Orthorhombic K2ZnO2 from first principles

This crystal was built from Ag2PdO2 (Immm) by replacing Ag by K, then replacing Pd by Zn.

The geometry is from PBEsol (VASP, 520 eV cutoff) under symmetry constraints. Single-point runs followed with the hybrid HSE06@PBE (GPAW). Values from PBEsol+U (Quantum ESPRESSO; U = 7 eV on Zn 3d with atomic projectors) and the machine-learned potential MACE-MPA-0 follow a separate relaxation.

Computing times, on virtual CPUs of a shared server
Method | k-points | One run
PBEsol (VASP) | 8×8×8 | not given
PBEsol+U (Quantum ESPRESSO) | 8×8×8 | 2.5 min on 2 CPUs
SCAN (VASP) | 8×8×8 | not given
HSE06@PBE (GPAW) | 4×4×4 | not given
MACE-MPA-0 | n/a | under 1 s on 1 CPU
One run is the wall time to compute the 5-atom cell from scratch, at fixed geometry with those k-points, plus any analysis of its bands, orbitals and charges, which differs between methods.

A machine-learned potential finds that this structure, once disturbed, distorts and gains at least 140 meV per atom.

The crystal is orthorhombic (Immm). Its primitive cell in fractional coordinates:
a, b, c = 3.098, 5.254, 6.16 Å; α, β, γ = 115.24°, 104.57°, 90°
O 0.3743 0.8743 0.7486
O 0.6257 0.1257 0.2514
Zn 0 0 0
K 0.6821 0.6821 0.3643
K 0.3179 0.3179 0.6357

K has 4 O at 2.57 to 2.70 Å; Zn has 4 O at 2.05 Å.

Property | Method and value
Band gap (eV) | PBEsol gives 0.52, HSE06@PBE gives 2.00, PBEsol+U gives 0.74
Formation energy (eV/atom) | PBEsol gives −1.201, MACE-MPA-0 gives −1.278
Volume per atom (Å³) | PBEsol gives 17.42, PBEsol+U gives 17.26, MACE-MPA-0 gives 18.20
Harmonic-mean electron mass (m_e) | PBEsol gives 0.396
Highest TO phonon at Γ (cm⁻¹) | PBEsol gives 502, MACE-MPA-0 gives 460

In PBEsol the gap is direct; the valence edge is mainly O p and Zn d.

At 0 K, PBEsol finds it unstable, with imaginary vibration at the zone centre (down to 138i cm⁻¹).